Relaxed structures: LaAuCu2

In LaAuCu2, every Cu atom was replaced by Mn, Co or Pd. Each began in the structure of LaAuCu2, and the atoms and the lattice relaxed within its symmetry.

LaAuCu2 (R3m), relaxed in HSE06 (our DFT code):
{"group": "R3m", "cell": {"a": 4.412, "c": 14.725}, "sites": [["Au", "3a", 0, 0, 0.2053], ["Cu", "3a", 0, 0, 0.4821], ["Cu", "3a", 0, 0, 0.7935], ["La", "3a", 0, 0, 0.9977]]}

LaAuMn2 (R3m), spin-polarized, not the ground state, relaxed in PBEsol (our DFT code):
{"group": "R3m", "cell": {"a": 4.431, "c": 14.975}, "sites": [["Au", "3a", 0, 0, 0.1922], ["La", "3a", 0, 0, 0.9899], ["Mn", "3a", 0, 0, 0.5044], ["Mn", "3a", 0, 0, 0.7922]]}

LaAuMn2 (R3m), spin-polarized, not the ground state, relaxed in HSE06 (our DFT code):
{"group": "R3m", "cell": {"a": 4.717, "c": 15.032}, "sites": [["Au", "3a", 0, 0, 0.8117], ["La", "3a", 0, 0, 0.0139], ["Mn", "3a", 0, 0, 0.2224], ["Mn", "3a", 0, 0, 0.4732]]}

LaAuCo2 (R3m), spin-polarized, relaxed in PBEsol (our DFT code):
{"group": "R3m", "cell": {"a": 4.09, "c": 15.53}, "sites": [["Au", "3a", 0, 0, 0.7948], ["Co", "3a", 0, 0, 0.2008], ["Co", "3a", 0, 0, 0.5284], ["La", "3a", 0, 0, 0.9973]]}

LaAuCo2 (R3m), spin-polarized, relaxed in HSE06 (our DFT code) (doubtful: it relaxed to a cell whose proportions differ from the given one's by over 8%):
{"group": "R3m", "cell": {"a": 4.393, "c": 15.217}, "sites": [["Au", "3a", 0, 0, 0.2034], ["Co", "3a", 0, 0, 0.4806], ["Co", "3a", 0, 0, 0.7975], ["La", "3a", 0, 0, 0.9972]]}

LaAuPd2 (R3m), relaxed in PBEsol (our DFT code):
{"group": "R3m", "cell": {"a": 4.542, "c": 14.017}, "sites": [["Au", "3a", 0, 0, 0.7919], ["La", "3a", 0, 0, 0.0036], ["Pd", "3a", 0, 0, 0.2115], ["Pd", "3a", 0, 0, 0.5143]]}

LaAuPd2 (R3m), relaxed in OFR2 (VASP):
{"group": "R3m", "cell": {"a": 4.544, "c": 14.099}, "sites": [["Au", "3a", 0, 0, 0.7905], ["La", "3a", 0, 0, 0.0027], ["Pd", "3a", 0, 0, 0.2101], ["Pd", "3a", 0, 0, 0.5179]]}

LaAuPd2 (R3m), relaxed in HSE06 (our DFT code):
{"group": "R3m", "cell": {"a": 4.611, "c": 14.08}, "sites": [["Au", "3a", 0, 0, 0.2067], ["La", "3a", 0, 0, 0.9941], ["Pd", "3a", 0, 0, 0.4927], ["Pd", "3a", 0, 0, 0.7852]]}

LaAuPd2 (R3m), held on the lattice of LaAuCu2, relaxed in r2SCAN (our DFT code):
{"group": "R3m", "cell": {"a": 4.314, "c": 15.073}, "sites": [["Au", "3a", 0, 0, 0.7857], ["La", "3a", 0, 0, 0.0003], ["Pd", "3a", 0, 0, 0.2211], ["Pd", "3a", 0, 0, 0.5142]]}

LaAuPd2 (R3m), held on the lattice of LaAuCu2, relaxed in PBEsol (our DFT code):
{"group": "R3m", "cell": {"a": 4.289, "c": 14.767}, "sites": [["Au", "3a", 0, 0, 0.7865], ["La", "3a", 0, 0, 0.0004], ["Pd", "3a", 0, 0, 0.2199], ["Pd", "3a", 0, 0, 0.5145]]}

LaAuPd2 (R3m), held on the lattice of LaAuCu2, relaxed in OFR2 (VASP):
{"group": "R3m", "cell": {"a": 4.286, "c": 14.875}, "sites": [["Au", "3a", 0, 0, 0.2144], ["La", "3a", 0, 0, 0.9996], ["Pd", "3a", 0, 0, 0.4849], ["Pd", "3a", 0, 0, 0.7798]]}

LaAuPd2 (R3m), held on the lattice of LaAuCu2, relaxed in HSE06 (our DFT code):
{"group": "R3m", "cell": {"a": 4.412, "c": 14.724}, "sites": [["Au", "3a", 0, 0, 0.2113], ["La", "3a", 0, 0, 0.9991], ["Pd", "3a", 0, 0, 0.4865], ["Pd", "3a", 0, 0, 0.7819]]}
